Relaxed structures: Sr4BaO5

In Sr4BaO5, every Ba atom was replaced by Mg, Zn or Cd. Each began in the structure of Sr4BaO5, and the atoms and the lattice relaxed within its symmetry.

Sr4BaO5 (I4/mmm), relaxed in r2SCAN+D4 (our DFT code):
{"group": "I4/mmm", "cell": {"a": 3.705, "c": 26.167}, "sites": [["Ba", "2a", 0, 0, 0], ["O", "2b", 0, 0, 0.5], ["O", "4e", 0, 0, 0.1051], ["O", "4e", 0, 0, 0.2994], ["Sr", "4e", 0, 0, 0.2013], ["Sr", "4e", 0, 0, 0.3963]]}

Sr4BaO5 (I4/mmm), relaxed in PBEsol+D3(BJ) (SIESTA):
{"group": "I4/mmm", "cell": {"a": 3.653, "c": 25.781}, "sites": [["Ba", "2a", 0, 0, 0], ["O", "2b", 0, 0, 0.5], ["O", "4e", 0, 0, 0.1047], ["O", "4e", 0, 0, 0.2995], ["Sr", "4e", 0, 0, 0.2013], ["Sr", "4e", 0, 0, 0.3967]]}

Sr4MgO5 (I4/mmm), unstable to distortion according to a learned potential, relaxed in r2SCAN (our DFT code):
{"group": "I4/mmm", "cell": {"a": 3.582, "c": 24.827}, "sites": [["Mg", "2a", 0, 0, 0], ["O", "2b", 0, 0, 0.5], ["O", "4e", 0, 0, 0.0863], ["O", "4e", 0, 0, 0.3004], ["Sr", "4e", 0, 0, 0.1974], ["Sr", "4e", 0, 0, 0.4074]]}

Sr4MgO5 (I4/mmm), unstable to distortion according to a learned potential, relaxed in PBEsol (our DFT code):
{"group": "I4/mmm", "cell": {"a": 3.558, "c": 24.697}, "sites": [["Mg", "2a", 0, 0, 0], ["O", "2b", 0, 0, 0.5], ["O", "4e", 0, 0, 0.087], ["O", "4e", 0, 0, 0.3003], ["Sr", "4e", 0, 0, 0.1975], ["Sr", "4e", 0, 0, 0.4072]]}

Sr4MgO5 (I4/mmm), unstable to distortion according to a learned potential, relaxed in PBEsol+D3(BJ) (SIESTA):
{"group": "I4/mmm", "cell": {"a": 3.528, "c": 24.52}, "sites": [["Mg", "2a", 0, 0, 0], ["O", "2b", 0, 0, 0.5], ["O", "4e", 0, 0, 0.0885], ["O", "4e", 0, 0, 0.3003], ["Sr", "4e", 0, 0, 0.1975], ["Sr", "4e", 0, 0, 0.4061]]}

Sr4ZnO5 (I4/mmm), unstable to distortion according to a learned potential, relaxed in PBEsol (our DFT code):
{"group": "I4/mmm", "cell": {"a": 3.574, "c": 24.457}, "sites": [["O", "2b", 0, 0, 0.5], ["O", "4e", 0, 0, 0.0858], ["O", "4e", 0, 0, 0.3003], ["Sr", "4e", 0, 0, 0.1972], ["Sr", "4e", 0, 0, 0.4089], ["Zn", "2a", 0, 0, 0]]}

Sr4ZnO5 (I4/mmm), unstable to distortion according to a learned potential, relaxed in PBEsol+D3(BJ) (SIESTA):
{"group": "I4/mmm", "cell": {"a": 3.53, "c": 24.313}, "sites": [["O", "2b", 0, 0, 0.5], ["O", "4e", 0, 0, 0.0874], ["O", "4e", 0, 0, 0.3004], ["Sr", "4e", 0, 0, 0.1971], ["Sr", "4e", 0, 0, 0.4076], ["Zn", "2a", 0, 0, 0]]}

Sr4CdO5 (I4/mmm), relaxed in PBEsol (our DFT code):
{"group": "I4/mmm", "cell": {"a": 3.584, "c": 24.979}, "sites": [["Cd", "2a", 0, 0, 0], ["O", "2b", 0, 0, 0.5], ["O", "4e", 0, 0, 0.0945], ["O", "4e", 0, 0, 0.3006], ["Sr", "4e", 0, 0, 0.1985], ["Sr", "4e", 0, 0, 0.4055]]}

Sr4CdO5 (I4/mmm), relaxed in r2SCAN+D4 (our DFT code):
{"group": "I4/mmm", "cell": {"a": 3.598, "c": 25.093}, "sites": [["Cd", "2a", 0, 0, 0], ["O", "2b", 0, 0, 0.5], ["O", "4e", 0, 0, 0.0942], ["O", "4e", 0, 0, 0.3007], ["Sr", "4e", 0, 0, 0.1984], ["Sr", "4e", 0, 0, 0.4054]]}

Sr4CdO5 (I4/mmm), relaxed in PBEsol+D3(BJ) (SIESTA):
{"group": "I4/mmm", "cell": {"a": 3.547, "c": 24.803}, "sites": [["Cd", "2a", 0, 0, 0], ["O", "2b", 0, 0, 0.5], ["O", "4e", 0, 0, 0.0952], ["O", "4e", 0, 0, 0.3007], ["Sr", "4e", 0, 0, 0.1985], ["Sr", "4e", 0, 0, 0.4048]]}
